Relaxed structures: Zn7S2Se5

One point defect at a time was put into Zn7S2Se5: Zn vacancy (site 6 of 7); Se vacancy (site 5 of 5). The perfect cell has 42 atoms. Its lattice was held, and the atoms relaxed.

Zn7S2Se5 (Cm), relaxed in r2SCAN (VASP):
{"group": "Cm", "cell": {"a": 6.842, "b": 3.95, "c": 22.694, "beta": 95.77}, "sites": [["S", "2a", 0.0377, 0.5, 0.6107], ["S", "2a", 0.2484, 0, 0.7455], ["Se", "2a", 0.1087, 0, 0.325], ["Se", "2a", 0.1772, 0.5, 0.0327], ["Se", "2a", 0.3236, 0.5, 0.4709], ["Se", "2a", 0.3923, 0, 0.1789], ["Se", "2a", 0.4622, 0.5, 0.8867], ["Zn", "2a", 0.0713, 0.5, 0.7143], ["Zn", "2a", 0.1444, 0, 0.4334], ["Zn", "2a", 0.213, 0.5, 0.1412], ["Zn", "2a", 0.283, 0, 0.8488], ["Zn", "2a", 0.3608, 0.5, 0.5796], ["Zn", "2a", 0.4296, 0, 0.2873], ["Zn", "2a", 0.4979, 0.5, 0.9951]]}

Zn7S2Se5 (Cm), relaxed in PBEsol (VASP):
{"group": "Cm", "cell": {"a": 6.807, "b": 3.93, "c": 22.591, "beta": 95.76}, "sites": [["S", "2a", 0.2515, 0.5, 0.2547], ["S", "2a", 0.4636, 0, 0.3893], ["Se", "2a", 0.0375, 0, 0.1134], ["Se", "2a", 0.1068, 0.5, 0.8211], ["Se", "2a", 0.176, 0, 0.5289], ["Se", "2a", 0.3226, 0, 0.9672], ["Se", "2a", 0.3919, 0.5, 0.675], ["Zn", "2a", 0.0019, 0, 0.005], ["Zn", "2a", 0.0712, 0.5, 0.7127], ["Zn", "2a", 0.1407, 0, 0.4201], ["Zn", "2a", 0.2168, 0.5, 0.1514], ["Zn", "2a", 0.286, 0, 0.8588], ["Zn", "2a", 0.3551, 0.5, 0.5666], ["Zn", "2a", 0.4285, 0, 0.2857]]}

A neutral Zn vacancy (site 6 of 7) in Zn7S2Se5 (Cm), 42-atom cell, spin-polarized, relaxed in r2SCAN (VASP):
41
Lattice="-5.9254 3.421 0 0 -6.842 0 1.9751 1.1403 22.5795" pbc="T T T"
Zn -1.978 -3.424 0.15
Zn -3.955 -0.003 0.151
Zn -0.004 -0.001 0.15
Se -1.962 -3.423 2.582
Se -3.955 -0.003 2.583
Se 0.005 0.012 2.582
Zn -3.944 -2.279 3.525
Zn 0.005 -2.276 3.525
Zn -1.97 1.144 3.523
S -3.879 -2.317 5.781
S 0.004 -2.201 5.781
S -2.045 1.1 5.78
Zn -1.971 -1.141 6.422
Zn -3.949 2.284 6.422
S 0 -4.561 8.762
S -1.974 -1.141 8.797
S -3.951 2.282 8.797
Zn -1.937 -3.446 9.396
Zn -3.987 -0.021 9.39
Zn -0.002 0.045 9.396
Se -1.971 -3.42 11.919
Se -3.948 0.001 11.916
Se 0.003 0.003 11.919
Zn -3.949 -2.277 12.752
Zn 0.004 -2.281 12.752
Zn -1.97 1.143 12.752
Se -3.951 -2.282 15.225
Se -0.002 -2.281 15.225
Se -1.978 1.139 15.225
Zn -0.002 -4.562 16.077
Zn -1.977 -1.142 16.079
Zn -3.952 2.28 16.079
Se -0.005 -4.564 18.536
Se -1.979 -1.143 18.537
Se -3.955 2.279 18.537
Zn -1.98 -3.424 19.403
Zn -3.955 -0.003 19.401
Zn -0.005 -0.003 19.403
Se -3.954 -0.002 21.847
Se -1.979 -3.423 21.851
Se -0.004 -0.002 21.851

A neutral Zn vacancy (site 6 of 7) in Zn7S2Se5 (Cm), 42-atom cell, spin-polarized, relaxed in PBEsol (VASP):
41
Lattice="-5.8954 3.4037 0 0 -6.8075 0 1.9651 1.1346 22.4764" pbc="T T T"
Zn -1.967 -3.406 0.161
Zn -3.933 -0.002 0.162
Zn -0.003 0 0.161
Se -1.951 -3.407 2.582
Se -3.936 -0.003 2.583
Se 0.005 0.014 2.582
Zn -3.92 -2.269 3.524
Zn 0.005 -2.26 3.524
Zn -1.964 1.135 3.523
S -3.879 -2.295 5.773
S 0.004 -2.212 5.773
S -2.01 1.108 5.773
Zn -1.961 -1.133 6.38
Zn -3.927 2.272 6.38
S 0.001 -4.538 8.68
S -1.964 -1.134 8.752
S -3.929 2.27 8.752
Zn -1.921 -3.428 9.337
Zn -3.972 -0.024 9.336
Zn 0.001 0.05 9.337
Se -1.964 -3.404 11.849
Se -3.932 -0.001 11.849
Se 0 0.002 11.849
Zn -3.932 -2.268 12.688
Zn 0 -2.271 12.688
Zn -1.964 1.135 12.688
Se -3.934 -2.272 15.148
Se -0.005 -2.271 15.148
Se -1.971 1.131 15.148
Zn -0.006 -4.542 16.005
Zn -1.97 -1.138 16.007
Zn -3.936 2.266 16.007
Se -0.002 -4.54 18.449
Se -1.967 -1.136 18.451
Se -3.932 2.268 18.451
Zn -1.966 -3.405 19.32
Zn -3.932 -0.001 19.317
Zn -0.002 -0.001 19.32
Se -1.967 -3.405 21.756
Se -3.932 -0.001 21.752
Se -0.002 -0.001 21.756

A neutral Se vacancy (site 5 of 5) in Zn7S2Se5 (Cm), 42-atom cell, relaxed in r2SCAN (VASP):
41
Lattice="-5.9254 3.421 0 0 -6.842 0 1.9751 1.1403 22.5795" pbc="T T T"
Zn -2.105 -3.485 0.106
Zn -4.071 -0.08 0.106
Zn -0.22 -0.127 0.71
Se -1.866 -3.478 2.547
Se -3.945 0.123 2.547
Zn -0.092 -1.764 3.11
Zn -1.574 0.802 3.11
Zn -3.558 -2.054 3.473
S 0.067 -2.168 5.527
S -1.844 1.142 5.527
S -3.87 -2.235 5.715
Zn 0.04 -4.471 6.3
Zn -3.852 2.27 6.3
Zn -1.842 -1.063 6.407
S 0.043 -4.517 8.673
S -1.92 -1.109 8.738
S -3.891 2.296 8.673
Zn -1.932 -3.404 9.439
Zn -3.914 0.029 9.439
Zn 0.064 0.037 9.426
Se -1.974 -3.42 11.915
Se -3.949 0 11.915
Se 0.012 0.007 11.905
Zn -3.949 -2.28 12.811
Zn -0.001 -2.278 12.792
Zn -1.973 1.138 12.792
Se -3.993 -2.305 15.281
Se -0.038 -2.299 15.262
Se -2.01 1.116 15.262
Zn -0.048 -4.576 16.157
Zn -2.017 -1.165 16.152
Zn -3.987 2.246 16.157
Se -0.113 -4.587 18.63
Se -2.048 -1.183 18.622
Se -4.029 2.196 18.63
Zn -2.109 -3.447 19.539
Zn -4.04 -0.103 19.539
Zn -0.057 -0.033 19.471
Se -0.07 -0.04 21.932
Se 1.847 -3.61 22.016
Se -2.203 3.404 22.016

A neutral Se vacancy (site 5 of 5) in Zn7S2Se5 (Cm), 42-atom cell, relaxed in PBEsol (VASP):
41
Lattice="-5.8954 3.4037 0 0 -6.8075 0 1.9651 1.1346 22.4764" pbc="T T T"
Zn -2.102 -3.47 0.107
Zn -4.056 -0.085 0.107
Zn -0.222 -0.128 0.746
Se -1.85 -3.471 2.536
Se -3.931 0.133 2.536
Zn -0.1 -1.751 3.093
Zn -1.566 0.789 3.093
Zn -3.549 -2.049 3.454
S 0.066 -2.157 5.492
S -1.835 1.136 5.492
S -3.853 -2.224 5.691
Zn 0.039 -4.445 6.263
Zn -3.83 2.257 6.263
Zn -1.837 -1.061 6.367
S 0.043 -4.493 8.625
S -3.87 2.284 8.625
S -1.912 -1.104 8.69
Zn -1.921 -3.387 9.387
Zn -3.893 0.03 9.387
Zn 0.063 0.037 9.366
Se 0.017 0.01 11.839
Se -1.959 -3.399 11.854
Se -3.923 0.003 11.854
Zn 0.005 -2.261 12.732
Zn -1.956 1.135 12.732
Zn -3.926 -2.267 12.75
Se -3.969 -2.291 15.213
Se -0.034 -2.284 15.191
Se -1.995 1.113 15.191
Zn -0.044 -4.55 16.091
Zn -2.002 -1.156 16.085
Zn -3.962 2.237 16.091
Se -2.036 -1.176 18.543
Se -0.116 -4.561 18.551
Se -4.008 2.18 18.551
Zn -0.054 -0.031 19.391
Zn -2.102 -3.428 19.461
Zn -4.02 -0.107 19.461
Se -0.064 -0.037 21.842
Se 1.831 -3.607 21.928
Se -2.208 3.389 21.928
